Relaxed structures: LuFe2

In LuFe2, one Fe atom in 16 was replaced by Mn, Ni or Ru. All runs used one cell of 24 atoms, in which the atoms and the lattice relaxed.

Mn substituting for Fe in LuFe2 (Fd-3m), 1 in 16, spin-polarized, relaxed in PBE (VASP):
{"group": "R-3m", "cell": {"a": 10.092, "c": 12.334}, "sites": [["Fe", "9e", 0, 0.5, 0], ["Fe", "18g", 0, 0.25, 0.5], ["Fe", "18h", 0.0834, 0.1667, 0.165], ["Lu", "6c", 0, 0, 0.3747], ["Lu", "18h", 0.001, 0.5005, 0.3751], ["Mn", "3a", 0, 0, 0]]}

Ni substituting for Fe in LuFe2 (Fd-3m), 1 in 16, spin-polarized, relaxed in PBE (VASP):
{"group": "R-3m", "cell": {"a": 10.096, "c": 12.453}, "sites": [["Fe", "9e", 0, 0.5, 0], ["Fe", "18g", 0, 0.2505, 0.5], ["Fe", "18h", 0.0838, 0.1677, 0.1688], ["Lu", "6c", 0, 0, 0.3751], ["Lu", "18h", 0.0014, 0.5007, 0.6247], ["Ni", "3a", 0, 0, 0]]}

Ru substituting for Fe in LuFe2 (Fd-3m), 1 in 16, spin-polarized, relaxed in PBE (VASP):
{"group": "R-3m", "cell": {"a": 10.11, "c": 12.477}, "sites": [["Fe", "9e", 0, 0.5, 0], ["Fe", "18g", 0, 0.2496, 0.5], ["Fe", "18h", 0.085, 0.1699, 0.1692], ["Lu", "6c", 0, 0, 0.3754], ["Lu", "18h", 0.0004, 0.5002, 0.3752], ["Ru", "3a", 0, 0, 0]]}
